Relaxed structures: CsB3C5

One point defect at a time was put into CsB3C5: B vacancy (next to 2 B and 1 C); C-on-B antisite (next to 2 B and 1 C); Cs interstitial. The perfect cell has 36 atoms. Its lattice was held, and the atoms relaxed.

A neutral B vacancy (next to 2 B and 1 C) in CsB3C5 (Amm2), 36-atom cell, relaxed in PBEsol (VASP):
35
Lattice="-6.0489 4.9088 0 6.0489 4.9088 0 0 0 -9.5375" pbc="T T T"
B 0 1.138 -8.863
B 0 8.68 -8.863
B 0 3.648 -8.755
B 0 6.169 -8.755
C 0 0 -7.754
C 0 4.909 -7.828
B 0 2.348 -7.735
B 0 7.47 -7.735
C 0 4.909 -6.39
C 0 0 -6.274
C 0 2.431 -6.241
C 0 7.387 -6.241
C 0 3.7 -5.599
C 0 6.118 -5.599
C 0 1.208 -5.48
C 0 8.61 -5.48
Cs -3.024 2.454 -5.268
Cs 3.024 2.454 -5.268
B 0 3.786 -4.091
B 0 6.032 -4.091
B 0 1.341 -3.946
B 0 8.477 -3.946
C 0 2.556 -3.04
C 0 7.262 -3.04
B 0 4.909 -2.884
C 0 0 -1.609
C 0 2.497 -1.58
C 0 7.321 -1.58
C 0 4.909 -1.434
C 0 1.214 -0.906
C 0 8.604 -0.906
C 0 3.659 -0.752
C 0 6.158 -0.752
Cs -3.003 4.909 -0.237
Cs 3.003 4.909 -0.237

A neutral C-on-B antisite (next to 2 B and 1 C) in CsB3C5 (Amm2), 36-atom cell, relaxed in PBEsol (VASP):
36
Lattice="-6.0489 4.9088 0 6.0489 4.9088 0 0 0 -9.5375" pbc="T T T"
B 0 1.108 -8.881
B 0 8.709 -8.881
B 0 3.65 -8.762
B 0 6.167 -8.762
C 0 4.909 -7.851
C 0 0 -7.758
B 0 2.334 -7.755
B 0 7.484 -7.755
C 0 4.909 -6.41
C 0 0 -6.256
C 0 2.428 -6.26
C 0 7.39 -6.26
C 0 3.703 -5.62
C 0 6.114 -5.62
C 0 1.228 -5.489
C 0 8.589 -5.489
Cs -3.024 2.454 -5.022
Cs 3.024 2.454 -5.022
B 0 3.829 -4.092
B 0 5.989 -4.092
B 0 1.293 -3.909
B 0 8.525 -3.909
C 0 0 -3.102
C 0 2.622 -3.053
C 0 7.195 -3.053
B 0 4.909 -2.878
C 0 0 -1.675
C 0 2.494 -1.595
C 0 7.323 -1.595
C 0 4.909 -1.415
C 0 1.214 -0.904
C 0 8.604 -0.904
C 0 3.665 -0.743
C 0 6.152 -0.743
Cs -3.004 4.909 -0.312
Cs 3.004 4.909 -0.312

A neutral Cs interstitial in CsB3C5 (Amm2), 36-atom cell, relaxed in PBEsol (VASP):
{"group": "Cmm2", "cell": {"a": 9.818, "b": 12.098, "c": 9.537}, "sites": [["B", "4c", 0.25, 0.25, 0.1882], ["B", "4e", 0, 0.2595, 0.688], ["B", "8f", 0.1213, 0.2483, 0.0773], ["B", "8f", 0.1277, 0.2451, 0.5779], ["C", "4c", 0.25, 0.25, 0.3429], ["C", "4c", 0.25, 0.25, 0.6845], ["C", "4c", 0.25, 0.25, 0.8371], ["C", "4e", 0, 0.2506, 0.3372], ["C", "4e", 0, 0.2534, 0.1846], ["C", "4e", 0, 0.2584, 0.8427], ["C", "8f", 0.1248, 0.2465, 0.4179], ["C", "8f", 0.125, 0.2522, 0.9175], ["Cs", "2a", 0, 0, 0.2591], ["Cs", "2a", 0, 0, 0.8407], ["Cs", "2b", 0, 0.5, 0.999], ["Cs", "4d", 0.1965, 0.5, 0.5052]]}
